Relaxed structures: TaTiSi2

One point defect at a time was put into TaTiSi2: Si vacancy; Ti vacancy; Ta vacancy. The perfect cell has 32 atoms. Its lattice was held, and the atoms relaxed.

A neutral Si vacancy in TaTiSi2 (Cmmm), 32-atom cell, relaxed in PBE (VASP):
{"group": "Fmm2", "cell": {"a": 9.119, "b": 14.285, "c": 15.079}, "sites": [["Si", "4a", 0, 0, 0.2754], ["Si", "4a", 0, 0, 0.5232], ["Si", "4a", 0, 0, 0.7831], ["Si", "8c", 0, 0.248, 0.277], ["Si", "8c", 0, 0.2482, 0.5227], ["Si", "16e", 0.2388, 0.1366, 0.0231], ["Si", "16e", 0.2492, 0.1136, 0.7785], ["Ta", "8b", 0.25, 0.25, 0.1614], ["Ta", "8c", 0, 0.1234, 0.65], ["Ta", "8c", 0, 0.1244, 0.1461], ["Ta", "8d", 0.2444, 0, 0.1384], ["Ti", "8b", 0.25, 0.25, 0.3896], ["Ti", "8c", 0, 0.1232, 0.4015], ["Ti", "8c", 0, 0.1278, 0.9022], ["Ti", "8d", 0.2461, 0, 0.9119]]}

A neutral Ti vacancy in TaTiSi2 (Cmmm), 32-atom cell, relaxed in PBE (VASP):
{"group": "Fmmm", "cell": {"a": 9.119, "b": 14.285, "c": 15.079}, "sites": [["Si", "16j", 0.25, 0.25, 0.1209], ["Si", "16m", 0, 0.1167, 0.1211], ["Si", "16m", 0, 0.128, 0.38], ["Si", "16n", 0.2452, 0, 0.3767], ["Ta", "8c", 0, 0.25, 0.25], ["Ta", "8i", 0, 0, 0.2553], ["Ta", "16k", 0.25, 0.1257, 0.25], ["Ti", "4b", 0, 0, 0.5], ["Ti", "8h", 0, 0.2469, 0], ["Ti", "16o", 0.2425, 0.1241, 0]]}

A neutral Ta vacancy in TaTiSi2 (Cmmm), 32-atom cell, relaxed in PBE (VASP):
{"group": "Fmmm", "cell": {"a": 9.119, "b": 14.285, "c": 15.079}, "sites": [["Si", "16j", 0.25, 0.25, 0.1269], ["Si", "16m", 0, 0.118, 0.1261], ["Si", "16m", 0, 0.128, 0.375], ["Si", "16n", 0.2193, 0, 0.1282], ["Ta", "4b", 0, 0, 0.5], ["Ta", "8h", 0, 0.2473, 0], ["Ta", "16o", 0.2448, 0.1227, 0], ["Ti", "8c", 0, 0.25, 0.25], ["Ti", "8i", 0, 0, 0.2586], ["Ti", "16k", 0.25, 0.1249, 0.25]]}
